Relaxed structures from a DFT study of La on Ga's site in GaP (F-43m); neutral

They can include metastable forms, forms that only their symmetry keeps from distorting, and reference structures, such as a clean host or a free molecule. Many lattices were held, and may come from another functional.

A supercell with the defect (31 Ga, 1 La and 32 P atoms), relaxed in r2SCAN:
64
Lattice="0 10.9335 0 -10.9335 0 0 0 0 10.9335" pbc="T T T"
Ga -8.127 2.776 0.02
Ga -2.78 2.776 0.008
Ga -10.92 5.45 0.014
Ga -5.454 5.45 0.014
Ga -8.127 8.124 0.008
Ga -2.779 8.124 0.019
La -10.922 10.916 0.013
Ga -5.453 10.916 0.014
P -4.087 1.35 1.381
P -6.787 4.116 1.388
P -1.354 4.083 1.381
P -9.553 6.817 1.381
P -4.12 6.784 1.387
P -6.82 9.549 1.381
P -9.341 1.562 1.593
P -1.567 9.337 1.594
Ga -5.451 2.718 2.749
Ga -2.722 5.448 2.749
Ga -8.185 5.452 2.749
Ga -5.455 8.182 2.749
Ga -10.914 2.776 2.806
Ga -10.925 8.124 2.806
Ga -8.127 10.922 2.806
Ga -2.779 10.911 2.807
P -6.787 1.357 4.146
P -1.353 1.35 4.114
P -9.546 4.116 4.146
P -4.086 4.083 4.114
P -6.82 6.817 4.114
P -1.36 6.784 4.146
P -9.553 9.549 4.114
P -4.119 9.543 4.147
Ga -8.185 2.718 5.482
Ga -2.721 2.718 5.479
Ga -5.453 5.45 5.481
Ga -10.92 5.45 5.48
Ga -8.185 8.182 5.479
Ga -2.721 8.182 5.482
Ga -10.92 10.916 5.481
Ga -5.454 10.917 5.48
P -9.553 1.35 6.847
P -4.12 1.357 6.814
P -6.82 4.083 6.847
P -1.36 4.117 6.814
P -9.546 6.784 6.814
P -4.086 6.817 6.847
P -6.787 9.543 6.814
P -1.354 9.55 6.847
Ga -5.455 2.718 8.212
Ga -10.926 2.776 8.154
Ga -8.185 5.448 8.212
Ga -2.721 5.452 8.212
Ga -10.914 8.124 8.155
Ga -5.451 8.182 8.212
Ga -8.127 10.911 8.155
Ga -2.78 10.923 8.154
P -1.567 1.564 9.367
P -9.34 9.337 9.367
P -6.819 1.35 9.58
P -9.553 4.083 9.58
P -4.12 4.117 9.573
P -6.787 6.784 9.573
P -1.353 6.817 9.58
P -4.086 9.55 9.58

A supercell with the defect (107 Ga, 1 La and 108 P atoms), relaxed in r2SCAN:
216
Lattice="0 16.4002 0 -16.4002 0 0 0 0 16.4002" pbc="T T T"
Ga -10.93 0 0
Ga -5.47 0 0
La 0 0 0
Ga -8.2 2.736 0
Ga -13.596 2.804 0.009
Ga -5.499 5.499 0.002
Ga 0 5.47 0
Ga -13.664 8.2 0
Ga -8.2 8.2 0
Ga -2.736 8.2 0
Ga -10.901 10.901 0.002
Ga 0 10.93 0
Ga -2.804 13.596 0.009
Ga -8.2 13.664 0
P -9.566 1.368 1.368
P -4.102 1.368 1.368
P -6.837 4.104 1.369
P -1.368 4.102 1.368
P -12.246 4.154 1.373
P -15.033 6.835 1.368
P -9.552 6.848 1.374
P -4.104 6.837 1.369
P -12.296 9.563 1.369
P -6.848 9.552 1.374
P -1.368 9.566 1.368
P -4.154 12.246 1.373
P -15.033 12.298 1.368
P -9.563 12.296 1.369
P -12.298 15.033 1.368
P -6.835 15.033 1.368
P -14.812 1.588 1.588
P -1.588 14.812 1.588
Ga -8.2 0 2.736
Ga -10.923 2.739 2.739
Ga -5.47 2.735 2.735
Ga -13.662 5.477 2.739
Ga -8.199 5.469 2.738
Ga -2.735 5.47 2.735
Ga -10.931 8.202 2.738
Ga -5.469 8.199 2.738
Ga 0 8.2 2.736
Ga -13.665 10.93 2.735
Ga -8.202 10.931 2.738
Ga -2.739 10.923 2.739
Ga -10.93 13.665 2.735
Ga -5.477 13.662 2.739
Ga -13.596 0.009 2.804
Ga -16.391 2.804 2.804
Ga -0.009 13.596 2.804
Ga -2.804 16.391 2.804
P -6.837 1.369 4.104
P -1.368 1.368 4.102
P -9.562 4.105 4.105
P -4.1 4.1 4.1
P -12.295 6.838 4.105
P -6.833 6.833 4.104
P -1.369 6.837 4.104
P -15.031 9.563 4.104
P -9.567 9.567 4.104
P -4.105 9.562 4.105
P -12.3 12.3 4.1
P -6.838 12.295 4.105
P -15.033 15.033 4.102
P -9.563 15.031 4.104
P -12.246 1.373 4.154
P -15.027 4.154 4.154
P -1.373 12.246 4.154
P -4.154 15.027 4.154
Ga -5.499 0.002 5.499
Ga 0 0 5.47
Ga -13.662 2.739 5.477
Ga -8.199 2.738 5.469
Ga -2.735 2.735 5.47
Ga -10.931 5.469 5.469
Ga -5.467 5.467 5.467
Ga -0.002 5.499 5.499
Ga -13.662 8.202 5.469
Ga -8.2 8.2 5.468
Ga -2.738 8.199 5.469
Ga -16.398 10.901 5.499
Ga -10.933 10.933 5.467
Ga -5.469 10.931 5.469
Ga -13.665 13.665 5.47
Ga -8.202 13.662 5.469
Ga -2.739 13.662 5.477
Ga -10.901 16.398 5.499
P -15.033 1.368 6.835
P -9.552 1.374 6.848
P -4.104 1.369 6.837
P -12.295 4.105 6.838
P -6.833 4.104 6.833
P -1.369 4.104 6.837
P -15.026 6.848 6.848
P -9.566 6.835 6.835
P -4.104 6.833 6.833
P -12.296 9.567 6.833
P -6.835 9.566 6.835
P -1.374 9.552 6.848
P -15.031 12.296 6.837
P -9.567 12.296 6.833
P -4.105 12.295 6.838
P -12.296 15.031 6.837
P -6.848 15.026 6.848
P -1.368 15.033 6.835
Ga -13.664 0 8.2
Ga -8.2 0 8.2
Ga -2.736 0 8.2
Ga -10.931 2.738 8.202
Ga -5.469 2.738 8.199
Ga 0 2.736 8.2
Ga -13.662 5.469 8.202
Ga -8.2 5.468 8.2
Ga -2.738 5.469 8.199
Ga -10.932 8.2 8.2
Ga -5.468 8.2 8.2
Ga 0 8.2 8.2
Ga -13.662 10.931 8.199
Ga -8.2 10.932 8.2
Ga -2.738 10.931 8.202
Ga -10.931 13.662 8.199
Ga -5.469 13.662 8.202
Ga 0 13.664 8.2
P -12.296 1.369 9.563
P -6.848 1.374 9.552
P -1.368 1.368 9.566
P -15.031 4.104 9.563
P -9.567 4.104 9.567
P -4.105 4.105 9.562
P -12.296 6.833 9.567
P -6.835 6.835 9.566
P -1.374 6.848 9.552
P -15.026 9.552 9.552
P -9.566 9.566 9.566
P -4.104 9.567 9.567
P -12.295 12.295 9.562
P -6.833 12.296 9.567
P -1.369 12.296 9.563
P -15.033 15.033 9.566
P -9.552 15.026 9.552
P -4.104 15.031 9.563
Ga -10.901 0.002 10.901
Ga 0 0 10.93
Ga -13.665 2.735 10.93
Ga -8.202 2.738 10.931
Ga -2.739 2.739 10.923
Ga -16.398 5.499 10.901
Ga -10.933 5.467 10.933
Ga -5.469 5.469 10.931
Ga -13.662 8.199 10.931
Ga -8.2 8.2 10.932
Ga -2.738 8.202 10.931
Ga -10.931 10.931 10.931
Ga -5.467 10.933 10.933
Ga -0.002 10.901 10.901
Ga -13.662 13.662 10.923
Ga -8.199 13.662 10.931
Ga -2.735 13.665 10.93
Ga -5.499 16.398 10.901
P -4.154 1.373 12.246
P -1.373 4.154 12.246
P -15.027 12.246 12.246
P -12.246 15.027 12.246
P -15.033 1.368 12.298
P -9.563 1.369 12.296
P -12.3 4.1 12.3
P -6.838 4.105 12.295
P -15.031 6.837 12.296
P -9.567 6.833 12.296
P -4.105 6.838 12.295
P -12.295 9.562 12.295
P -6.833 9.567 12.296
P -1.369 9.563 12.296
P -9.562 12.295 12.295
P -4.1 12.3 12.3
P -6.837 15.031 12.296
P -1.368 15.033 12.298
Ga -2.804 0.009 13.596
Ga -0.009 2.804 13.596
Ga -16.391 13.596 13.596
Ga -13.596 16.391 13.596
Ga -8.2 0 13.664
Ga -10.93 2.735 13.665
Ga -5.477 2.739 13.662
Ga -13.665 5.47 13.665
Ga -8.202 5.469 13.662
Ga -2.739 5.477 13.662
Ga -10.931 8.199 13.662
Ga -5.469 8.202 13.662
Ga 0 8.2 13.664
Ga -13.662 10.923 13.662
Ga -8.199 10.931 13.662
Ga -2.735 10.93 13.665
Ga -10.923 13.662 13.662
Ga -5.47 13.665 13.665
P -1.588 1.588 14.812
P -14.812 14.812 14.812
P -12.298 1.368 15.033
P -6.835 1.368 15.033
P -15.033 4.102 15.033
P -9.563 4.104 15.031
P -4.154 4.154 15.027
P -12.296 6.837 15.031
P -6.848 6.848 15.026
P -1.368 6.835 15.033
P -15.033 9.566 15.033
P -9.552 9.552 15.026
P -4.104 9.563 15.031
P -12.246 12.246 15.027
P -6.837 12.296 15.031
P -1.368 12.298 15.033
P -9.566 15.033 15.033
P -4.102 15.033 15.033
Ga -2.804 2.804 16.391
Ga -10.901 5.499 16.398
Ga -5.499 10.901 16.398
Ga -13.596 13.596 16.391

A supercell with the defect (31 Ga, 1 La and 32 P atoms), relaxed in HSE06 with r2SCAN's correction to the forces for the k-mesh:
64
Lattice="0 10.9251 0 -10.9251 0 0 0 0 10.9251" pbc="T T T"
Ga -8.133 2.789 0.003
Ga -2.791 8.131 0.002
La -0.005 10.918 0.003
P -4.095 1.365 1.363
P -6.794 4.128 1.371
P -1.364 4.096 1.364
P -9.556 6.827 1.364
P -4.128 6.794 1.37
P -6.825 9.557 1.364
P -9.345 1.576 1.574
P -1.58 9.342 1.58
Ga -5.459 2.731 2.731
Ga -8.191 5.462 2.732
Ga -2.732 5.459 2.731
Ga -5.462 8.19 2.732
Ga -8.133 0.003 2.789
Ga -10.918 2.789 2.789
Ga -0.003 8.131 2.79
Ga -2.791 10.919 2.791
P -6.793 1.372 4.127
P -1.363 1.365 4.095
P -9.549 4.129 4.127
P -4.094 4.095 4.094
P -6.825 6.827 4.094
P -1.371 6.794 4.127
P -9.556 9.558 4.095
P -4.128 9.551 4.128
Ga -8.191 2.731 5.462
Ga -2.732 2.731 5.459
Ga -5.461 5.46 5.461
Ga 0.001 5.46 5.462
Ga -8.19 8.189 5.459
Ga -2.732 8.19 5.462
Ga -10.923 10.923 5.461
Ga -5.462 10.922 5.461
P -9.556 1.365 6.825
P -4.127 1.372 6.793
P -6.826 4.095 6.826
P -1.371 4.128 6.794
P -9.549 6.794 6.793
P -4.094 6.827 6.826
P -6.794 9.55 6.794
P -1.364 9.558 6.825
Ga -2.789 0.003 8.132
Ga -0.003 2.789 8.132
Ga -10.918 8.133 8.133
Ga -8.133 10.919 8.133
Ga -5.462 2.731 8.191
Ga -8.19 5.459 8.19
Ga -2.731 5.462 8.191
Ga -5.459 8.19 8.19
P -1.574 1.577 9.345
P -9.345 9.348 9.345
P -4.127 4.129 9.549
P -6.793 6.795 9.549
P -6.825 1.365 9.556
P -9.556 4.096 9.556
P -1.363 6.826 9.557
P -4.095 9.558 9.556
Ga -2.789 2.789 10.918
Ga -10.923 5.46 10.923
Ga -5.462 5.46 10.924
Ga -8.133 8.133 10.918
Ga -5.461 10.923 10.923

A supercell with the defect (31 Ga, 1 La and 32 P atoms), relaxed in PBEsol with r2SCAN's correction to the forces for the k-mesh:
64
Lattice="0 10.9486 0 -10.9486 0 0 0 0 10.9486" pbc="T T T"
Ga -8.15 2.795 0.017
Ga -2.809 2.794 0.008
Ga -5.463 5.483 0
Ga -0.003 5.466 0.004
Ga -8.153 8.137 0.008
Ga -2.772 8.173 0.008
Ga -5.478 10.941 0.004
P -4.112 1.363 1.373
P -6.801 4.144 1.376
P -1.372 4.1 1.372
P -9.582 6.833 1.374
P -4.12 6.825 1.374
P -6.845 9.573 1.372
P -1.494 9.451 1.494
P -9.357 1.587 1.613
Ga -5.476 2.733 2.742
Ga -8.211 5.469 2.743
Ga -2.741 5.471 2.74
Ga -5.474 8.204 2.741
Ga -0.008 2.793 2.809
Ga -0.008 8.173 2.772
Ga -8.152 10.936 2.809
Ga -2.772 10.937 2.772
P -6.812 1.372 4.141
P -1.373 1.362 4.112
P -9.573 4.134 4.141
P -4.106 4.103 4.106
P -6.841 6.839 4.107
P -1.375 6.825 4.12
P -9.582 9.571 4.112
P -4.12 9.571 4.12
Ga -8.215 2.73 5.483
Ga -2.742 2.733 5.476
Ga -5.477 5.467 5.477
Ga -0.001 5.483 5.462
Ga -8.211 8.202 5.477
Ga -2.741 8.204 5.474
Ga -5.463 10.944 5.462
Ga -0.003 10.941 5.478
P -4.142 1.372 6.811
P -6.845 4.099 6.846
P -1.377 4.145 6.8
P -9.573 6.804 6.812
P -4.106 6.839 6.842
P -6.801 9.569 6.801
P -1.372 9.573 6.845
P -9.585 1.36 6.851
Ga -0.018 2.795 8.15
Ga -5.483 2.729 8.215
Ga -8.216 5.461 8.215
Ga -2.743 5.469 8.211
Ga -0.008 8.137 8.152
Ga -5.476 8.202 8.211
Ga -8.15 10.928 8.151
Ga -2.809 10.937 8.152
P -1.614 1.588 9.356
P -9.359 9.333 9.358
P -6.851 1.36 9.585
P -9.585 4.094 9.585
P -4.142 4.134 9.573
P -6.812 6.804 9.573
P -1.373 6.833 9.583
P -4.112 9.571 9.582
La -10.858 0.09 10.856

A supercell with the defect (31 Ga, 1 La and 32 P atoms), relaxed in PBEsol with r2SCAN's correction to the forces for the k-mesh:
64
Lattice="0 10.9486 0 -10.9486 0 0 0 0 10.9486" pbc="T T T"
Ga -5.475 -0.001 0.001
La -0.001 -0.001 0.001
Ga -8.154 2.795 0.003
Ga -5.475 5.474 0.001
Ga -0.001 5.474 0.001
Ga -2.796 8.153 0.003
P -4.106 1.37 1.368
P -6.811 4.138 1.376
P -1.368 4.107 1.368
P -9.579 6.843 1.368
P -4.136 6.812 1.376
P -6.842 9.58 1.368
P -9.373 1.576 1.575
P -1.575 9.374 1.575
Ga -5.474 2.738 2.739
Ga -8.211 5.475 2.739
Ga -2.739 5.472 2.739
Ga -5.476 8.21 2.739
Ga -8.154 0.002 2.796
Ga -10.947 2.795 2.796
Ga -0.003 8.153 2.796
Ga -2.796 10.946 2.796
P -6.811 1.377 4.136
P -1.368 1.37 4.106
P -9.572 4.138 4.136
P -4.105 4.106 4.105
P -6.842 6.844 4.105
P -1.376 6.812 4.136
P -9.579 9.58 4.106
P -4.136 9.573 4.136
Ga -5.475 -0.001 5.475
Ga -0.001 -0.001 5.475
Ga -8.211 2.738 5.476
Ga -2.739 2.738 5.474
Ga -5.475 5.474 5.475
Ga -0.001 5.474 5.475
Ga -8.211 8.21 5.474
Ga -2.739 8.21 5.476
P -9.579 1.37 6.842
P -4.136 1.377 6.811
P -6.842 4.106 6.842
P -1.376 4.138 6.811
P -9.572 6.812 6.811
P -4.105 6.844 6.842
P -6.811 9.573 6.811
P -1.368 9.58 6.842
Ga -2.796 0.002 8.154
Ga -5.476 2.738 8.211
Ga -0.003 2.795 8.154
Ga -8.211 5.472 8.211
Ga -2.739 5.475 8.211
Ga -10.947 8.153 8.154
Ga -5.474 8.21 8.211
Ga -8.154 10.946 8.154
P -1.575 1.576 9.373
P -9.373 9.374 9.373
P -6.842 1.37 9.579
P -9.579 4.107 9.579
P -4.136 4.138 9.572
P -6.811 6.812 9.572
P -1.368 6.843 9.579
P -4.106 9.58 9.579
Ga -2.796 2.795 10.947
Ga -8.154 8.153 10.947
